Relaxed structures: InBiTa2O8

Biaxial strain was applied to InBiTa2O8 in the (001) plane. Positive strain is tensile. Indices refer to the conventional cell of the ordered crystal (P-1). The atoms and the rest of the lattice relaxed, so that the only stress is the imposed one.

InBiTa2O8 (P-1), relaxed in HSE06:
{"group": "P-1", "cell": {"a": 5.361, "b": 7.603, "c": 7.637, "alpha": 100.64, "beta": 91.4, "gamma": 91.85}, "sites": [["Bi", "2i", 0.2462, 0.1185, 0.8672], ["In", "2i", 0.2197, 0.1807, 0.3666], ["O", "2i", 0.0231, 0.8358, 0.8735], ["O", "2i", 0.0678, 0.4449, 0.7908], ["O", "2i", 0.0896, 0.9051, 0.3201], ["O", "2i", 0.1313, 0.6797, 0.5587], ["O", "2i", 0.3626, 0.6728, 0.0635], ["O", "2i", 0.4128, 0.4379, 0.2998], ["O", "2i", 0.4308, 0.2001, 0.6045], ["O", "2i", 0.4883, 0.8875, 0.8129], ["Ta", "2i", 0.2523, 0.6779, 0.3245], ["Ta", "2i", 0.2774, 0.6554, 0.8192]]}

InBiTa2O8 (P-1), -1.6% biaxial strain in the (001) plane, relaxed in HSE06:
{"group": "P-1", "cell": {"a": 5.275, "b": 7.482, "c": 7.731, "alpha": 99.81, "beta": 91.33, "gamma": 91.85}, "sites": [["Bi", "2i", 0.2465, 0.1239, 0.8651], ["In", "2i", 0.2219, 0.1814, 0.3679], ["O", "2i", 0.0173, 0.8305, 0.8735], ["O", "2i", 0.0723, 0.4385, 0.7925], ["O", "2i", 0.0872, 0.9073, 0.3228], ["O", "2i", 0.1309, 0.6778, 0.5607], ["O", "2i", 0.3666, 0.6716, 0.0664], ["O", "2i", 0.4113, 0.4367, 0.3022], ["O", "2i", 0.4298, 0.1975, 0.6053], ["O", "2i", 0.4883, 0.8883, 0.8133], ["Ta", "2i", 0.2493, 0.6767, 0.3311], ["Ta", "2i", 0.2786, 0.6569, 0.8271]]}

InBiTa2O8 (P-1), -1.6% biaxial strain in the (001) plane, relaxed in PBEsol:
{"group": "P-1", "cell": {"a": 5.27, "b": 7.474, "c": 7.704, "alpha": 99.72, "beta": 91.49, "gamma": 91.88}, "sites": [["Bi", "2i", 0.2495, 0.1244, 0.8713], ["In", "2i", 0.2192, 0.1824, 0.3678], ["O", "2i", 0.0217, 0.8297, 0.8766], ["O", "2i", 0.0742, 0.4349, 0.7948], ["O", "2i", 0.086, 0.9083, 0.3237], ["O", "2i", 0.1336, 0.6759, 0.5638], ["O", "2i", 0.371, 0.6686, 0.0687], ["O", "2i", 0.4099, 0.4367, 0.3045], ["O", "2i", 0.4298, 0.1951, 0.6044], ["O", "2i", 0.4972, 0.8872, 0.8208], ["Ta", "2i", 0.2493, 0.6792, 0.3317], ["Ta", "2i", 0.2822, 0.6532, 0.8268]]}

InBiTa2O8 (P-1), -1.6% biaxial strain in the (001) plane, relaxed in r2SCAN:
{"group": "P-1", "cell": {"a": 5.282, "b": 7.478, "c": 7.738, "alpha": 99.84, "beta": 91.35, "gamma": 91.85}, "sites": [["Bi", "2i", 0.2474, 0.1248, 0.8677], ["In", "2i", 0.2209, 0.182, 0.368], ["O", "2i", 0.0186, 0.83, 0.8744], ["O", "2i", 0.0732, 0.4373, 0.7933], ["O", "2i", 0.086, 0.9079, 0.324], ["O", "2i", 0.1315, 0.6766, 0.5617], ["O", "2i", 0.3681, 0.6703, 0.0673], ["O", "2i", 0.4105, 0.4365, 0.3033], ["O", "2i", 0.4304, 0.1962, 0.6046], ["O", "2i", 0.4916, 0.8886, 0.8159], ["Ta", "2i", 0.2492, 0.6778, 0.3321], ["Ta", "2i", 0.2802, 0.6556, 0.8275]]}

InBiTa2O8 (P-1), -0.8% biaxial strain in the (001) plane, relaxed in HSE06:
{"group": "P-1", "cell": {"a": 5.318, "b": 7.543, "c": 7.682, "alpha": 100.23, "beta": 91.35, "gamma": 91.85}, "sites": [["Bi", "2i", 0.2465, 0.1215, 0.8658], ["In", "2i", 0.2208, 0.1811, 0.3673], ["O", "2i", 0.02, 0.833, 0.8735], ["O", "2i", 0.0703, 0.4416, 0.7918], ["O", "2i", 0.0884, 0.9062, 0.3215], ["O", "2i", 0.131, 0.6786, 0.5596], ["O", "2i", 0.3647, 0.6723, 0.065], ["O", "2i", 0.4118, 0.4371, 0.3009], ["O", "2i", 0.4302, 0.1989, 0.605], ["O", "2i", 0.4878, 0.888, 0.8127], ["Ta", "2i", 0.2507, 0.6771, 0.3277], ["Ta", "2i", 0.2778, 0.6564, 0.8232]]}

InBiTa2O8 (P-1), -0.8% biaxial strain in the (001) plane, relaxed in PBEsol:
{"group": "P-1", "cell": {"a": 5.312, "b": 7.534, "c": 7.656, "alpha": 100.18, "beta": 91.53, "gamma": 91.88}, "sites": [["Bi", "2i", 0.25, 0.1225, 0.8721], ["In", "2i", 0.218, 0.1824, 0.3669], ["O", "2i", 0.0244, 0.832, 0.8767], ["O", "2i", 0.0726, 0.4377, 0.7941], ["O", "2i", 0.0878, 0.9074, 0.3223], ["O", "2i", 0.1336, 0.6767, 0.5624], ["O", "2i", 0.3695, 0.6694, 0.0671], ["O", "2i", 0.41, 0.4372, 0.3031], ["O", "2i", 0.4301, 0.1967, 0.6039], ["O", "2i", 0.4968, 0.887, 0.8205], ["Ta", "2i", 0.2505, 0.68, 0.3282], ["Ta", "2i", 0.2814, 0.6526, 0.8227]]}

InBiTa2O8 (P-1), -0.8% biaxial strain in the (001) plane, relaxed in r2SCAN:
{"group": "P-1", "cell": {"a": 5.325, "b": 7.539, "c": 7.688, "alpha": 100.27, "beta": 91.38, "gamma": 91.85}, "sites": [["Bi", "2i", 0.2476, 0.1226, 0.8683], ["In", "2i", 0.2197, 0.1819, 0.3672], ["O", "2i", 0.0213, 0.8324, 0.8745], ["O", "2i", 0.0714, 0.4401, 0.7926], ["O", "2i", 0.0876, 0.9069, 0.3227], ["O", "2i", 0.1316, 0.6773, 0.5606], ["O", "2i", 0.3665, 0.6709, 0.0658], ["O", "2i", 0.4107, 0.4368, 0.302], ["O", "2i", 0.4308, 0.1977, 0.6042], ["O", "2i", 0.4912, 0.8883, 0.8155], ["Ta", "2i", 0.2505, 0.6784, 0.3287], ["Ta", "2i", 0.2793, 0.655, 0.8236]]}

InBiTa2O8 (P-1), +0.8% biaxial strain in the (001) plane, relaxed in HSE06:
{"group": "P-1", "cell": {"a": 5.404, "b": 7.597, "c": 7.664, "alpha": 101.04, "beta": 91.85, "gamma": 91.47}, "sites": [["Bi", "2i", 0.2457, 0.8693, 0.115], ["In", "2i", 0.2187, 0.3662, 0.1801], ["O", "2i", 0.0261, 0.8736, 0.8387], ["O", "2i", 0.0652, 0.7895, 0.4483], ["O", "2i", 0.0906, 0.3188, 0.9041], ["O", "2i", 0.1316, 0.558, 0.6813], ["O", "2i", 0.3601, 0.062, 0.6731], ["O", "2i", 0.4144, 0.2988, 0.439], ["O", "2i", 0.4316, 0.6038, 0.2012], ["O", "2i", 0.4895, 0.8136, 0.8867], ["Ta", "2i", 0.2539, 0.3214, 0.6791], ["Ta", "2i", 0.2773, 0.8149, 0.654]]}

InBiTa2O8 (P-1), +0.8% biaxial strain in the (001) plane, relaxed in PBEsol:
{"group": "P-1", "cell": {"a": 5.398, "b": 7.574, "c": 7.656, "alpha": 101.04, "beta": 91.88, "gamma": 91.67}, "sites": [["Bi", "2i", 0.2506, 0.8751, 0.1171], ["In", "2i", 0.2158, 0.3656, 0.1822], ["O", "2i", 0.0301, 0.8768, 0.8366], ["O", "2i", 0.0682, 0.7918, 0.4437], ["O", "2i", 0.0911, 0.3196, 0.9057], ["O", "2i", 0.1339, 0.5602, 0.6789], ["O", "2i", 0.366, 0.0637, 0.6707], ["O", "2i", 0.4116, 0.3008, 0.4388], ["O", "2i", 0.431, 0.6028, 0.1994], ["O", "2i", 0.4978, 0.8211, 0.8858], ["Ta", "2i", 0.2531, 0.3216, 0.6822], ["Ta", "2i", 0.2805, 0.8142, 0.6504]]}

InBiTa2O8 (P-1), +0.8% biaxial strain in the (001) plane, relaxed in r2SCAN:
{"group": "P-1", "cell": {"a": 5.411, "b": 7.6, "c": 7.66, "alpha": 101.09, "beta": 91.85, "gamma": 91.5}, "sites": [["Bi", "2i", 0.2478, 0.8717, 0.1167], ["In", "2i", 0.2174, 0.366, 0.1816], ["O", "2i", 0.0274, 0.8749, 0.8374], ["O", "2i", 0.0672, 0.7906, 0.446], ["O", "2i", 0.0905, 0.3201, 0.9052], ["O", "2i", 0.1321, 0.5588, 0.6795], ["O", "2i", 0.3626, 0.0628, 0.6718], ["O", "2i", 0.4126, 0.2999, 0.4385], ["O", "2i", 0.4321, 0.6029, 0.2002], ["O", "2i", 0.4928, 0.8165, 0.887], ["Ta", "2i", 0.2534, 0.3222, 0.6807], ["Ta", "2i", 0.2787, 0.8151, 0.6525]]}

InBiTa2O8 (P-1), +1.6% biaxial strain in the (001) plane, relaxed in HSE06:
{"group": "P-1", "cell": {"a": 5.447, "b": 7.56, "c": 7.725, "alpha": 101.43, "beta": 91.85, "gamma": 91.59}, "sites": [["Bi", "2i", 0.2454, 0.8722, 0.1112], ["In", "2i", 0.2176, 0.3659, 0.1792], ["O", "2i", 0.0286, 0.8739, 0.8413], ["O", "2i", 0.0626, 0.7878, 0.4514], ["O", "2i", 0.0915, 0.3175, 0.9032], ["O", "2i", 0.1319, 0.5577, 0.6832], ["O", "2i", 0.3571, 0.0606, 0.6734], ["O", "2i", 0.4167, 0.298, 0.4407], ["O", "2i", 0.4329, 0.6028, 0.202], ["O", "2i", 0.4916, 0.8152, 0.8855], ["Ta", "2i", 0.2553, 0.3185, 0.6806], ["Ta", "2i", 0.2773, 0.8105, 0.6522]]}

InBiTa2O8 (P-1), +1.6% biaxial strain in the (001) plane, relaxed in PBEsol:
{"group": "P-1", "cell": {"a": 5.441, "b": 7.543, "c": 7.717, "alpha": 101.45, "beta": 91.88, "gamma": 91.78}, "sites": [["Bi", "2i", 0.2506, 0.8771, 0.1139], ["In", "2i", 0.2148, 0.3651, 0.1819], ["O", "2i", 0.0324, 0.8769, 0.8388], ["O", "2i", 0.0657, 0.7902, 0.4467], ["O", "2i", 0.0927, 0.3184, 0.9049], ["O", "2i", 0.134, 0.5595, 0.6805], ["O", "2i", 0.3637, 0.0621, 0.6712], ["O", "2i", 0.4134, 0.2999, 0.4402], ["O", "2i", 0.4319, 0.6018, 0.2005], ["O", "2i", 0.499, 0.822, 0.8848], ["Ta", "2i", 0.2543, 0.3187, 0.6836], ["Ta", "2i", 0.2803, 0.8099, 0.6489]]}

InBiTa2O8 (P-1), +1.6% biaxial strain in the (001) plane, relaxed in r2SCAN:
{"group": "P-1", "cell": {"a": 5.453, "b": 7.564, "c": 7.721, "alpha": 101.49, "beta": 91.85, "gamma": 91.61}, "sites": [["Bi", "2i", 0.2476, 0.8742, 0.1131], ["In", "2i", 0.2164, 0.3655, 0.1813], ["O", "2i", 0.0301, 0.8751, 0.8397], ["O", "2i", 0.0649, 0.7891, 0.4488], ["O", "2i", 0.092, 0.3189, 0.9044], ["O", "2i", 0.1323, 0.5583, 0.681], ["O", "2i", 0.36, 0.0614, 0.672], ["O", "2i", 0.4143, 0.2991, 0.4399], ["O", "2i", 0.4332, 0.602, 0.2012], ["O", "2i", 0.4945, 0.8178, 0.8859], ["Ta", "2i", 0.2546, 0.3193, 0.6823], ["Ta", "2i", 0.2787, 0.8109, 0.6506]]}

InBiTa2O8 (P-1), +1.6% biaxial strain in the (001) plane, other dimensions held, relaxed in HSE06:
{"group": "P-1", "cell": {"a": 5.447, "b": 7.642, "c": 7.725, "alpha": 100.8, "beta": 91.85, "gamma": 91.42}, "sites": [["Bi", "2i", 0.2422, 0.8647, 0.1119], ["In", "2i", 0.2203, 0.3662, 0.1787], ["O", "2i", 0.0243, 0.8705, 0.8395], ["O", "2i", 0.0609, 0.7871, 0.4525], ["O", "2i", 0.0917, 0.3173, 0.9025], ["O", "2i", 0.1317, 0.5557, 0.6825], ["O", "2i", 0.3547, 0.0604, 0.6747], ["O", "2i", 0.4183, 0.2965, 0.4403], ["O", "2i", 0.4313, 0.605, 0.2035], ["O", "2i", 0.4838, 0.8076, 0.8856], ["Ta", "2i", 0.2548, 0.3211, 0.6767], ["Ta", "2i", 0.2753, 0.815, 0.6552]]}

InBiTa2O8 (P-1), +1.6% biaxial strain in the (001) plane, other dimensions held, relaxed in PBEsol:
{"group": "P-1", "cell": {"a": 5.441, "b": 7.617, "c": 7.717, "alpha": 100.79, "beta": 91.88, "gamma": 91.62}, "sites": [["Bi", "2i", 0.2485, 0.8733, 0.1143], ["In", "2i", 0.2167, 0.3652, 0.1807], ["O", "2i", 0.0293, 0.8747, 0.8381], ["O", "2i", 0.0642, 0.7889, 0.4483], ["O", "2i", 0.0925, 0.317, 0.9036], ["O", "2i", 0.1347, 0.5591, 0.6816], ["O", "2i", 0.3613, 0.0624, 0.672], ["O", "2i", 0.4149, 0.2986, 0.4395], ["O", "2i", 0.431, 0.6032, 0.2021], ["O", "2i", 0.4947, 0.8182, 0.8853], ["Ta", "2i", 0.2541, 0.321, 0.6809], ["Ta", "2i", 0.2793, 0.8138, 0.6513]]}

InBiTa2O8 (P-1), +1.6% biaxial strain in the (001) plane, other dimensions held, relaxed in r2SCAN:
{"group": "P-1", "cell": {"a": 5.453, "b": 7.647, "c": 7.721, "alpha": 100.84, "beta": 91.85, "gamma": 91.44}, "sites": [["Bi", "2i", 0.2443, 0.8675, 0.1139], ["In", "2i", 0.2191, 0.3656, 0.1804], ["O", "2i", 0.0256, 0.8724, 0.8382], ["O", "2i", 0.0633, 0.7881, 0.4501], ["O", "2i", 0.092, 0.318, 0.9034], ["O", "2i", 0.132, 0.557, 0.6812], ["O", "2i", 0.3577, 0.0614, 0.673], ["O", "2i", 0.4159, 0.2977, 0.4393], ["O", "2i", 0.432, 0.6039, 0.2029], ["O", "2i", 0.487, 0.8112, 0.8861], ["Ta", "2i", 0.2541, 0.3221, 0.6784], ["Ta", "2i", 0.277, 0.8156, 0.6538]]}
